AgAsSe (P-3m1)

AgAsSe was modelled from CuAsSe (P-3m1) by replacing Cu by Ag.

r2SCAN: meta-GGA DFT (our DFT code), gave the structure
PBEsol: plane-wave DFT (our DFT code), relaxed for itself

Computing times, on virtual CPUs of a shared AMD EPYC server
Method | k-points | One run
r2SCAN (our DFT code) | 11×11×4 | 63 s on 1 CPU
PBEsol (our DFT code) | 11×11×4 | 36 s on 1 CPU
r2SCAN+D3(BJ) (our DFT code) | 11×11×4 | 66 s on 1 CPU
OFR2 (VASP) | 11×11×4 | not given
HSE06 (our DFT code) | 10×10×4 | 60 s on 8 CPUs
One run is the wall time to compute the 6-atom cell from scratch, at fixed geometry with those k-points, plus any analysis of its bands, orbitals and charges, which differs between methods.

The plasma energy is the unscreened one, from the bands' slopes on the Fermi surface, which was sampled on a fine grid of its own, and not on the k-mesh. It is not the plasmon's energy, which is shifted by transitions between bands. Among metals that have been measured, Drude fits to optical data mostly come within 10% of such values for simple and noble metals. They are up to about 40% lower for transition metals and their compounds, and lower still for strongly correlated ones. The mean over directions is a root mean square, and can be far from the value in any one direction: here the values in the basal plane and along c differ by a factor of up to 1.9. The product ρλ of resistivity and mean free path follows from the Fermi surface alone, which was sampled on a fine grid of its own, and not on the k-mesh. It assumes one mean free path λ for all electrons, and gives neither ρ nor λ by itself. The smaller it is, the less resistivity a thin film's or wire's surfaces add. As a guide to real films it is rough: among metals that have been measured, fits to resistivity against thickness match it for some, and are larger for most, at times tenfold. The mean over directions is a harmonic one, and can be far from the value in any one direction: here the values in the basal plane and along c differ by a factor of up to 2.6.

The crystal is trigonal (P-3m1). Its primitive cell in extended XYZ format, in Å:
6
Lattice="4.1099 0 0 -2.0549 3.5593 0 0 0 10.5717" pbc="T T T"
Ag 0 2.373 2.209
Ag 2.055 1.186 8.362
As 0 2.373 4.75
As 2.055 1.186 5.822
Se 0 0 1.179
Se 0 0 9.393

Formation energy (eV/atom): r2SCAN gives 0.051, PBEsol gives 0.099
Volume per atom (Å³): r2SCAN gives 25.77, PBEsol gives 25.05
Drude plasma energy (mean over directions), in eV: r2SCAN gives 2.61, PBEsol gives 2.73
Resistivity times mean free path, ρλ (mean over directions), in 10⁻¹⁶ Ω m²: r2SCAN gives 28.9, PBEsol gives 27.5

It has no band gap in r2SCAN. It has none in HSE06 either.

At 0 K, PBEsol finds almost no stiffness against one strain. In r2SCAN it is unstable against its elements.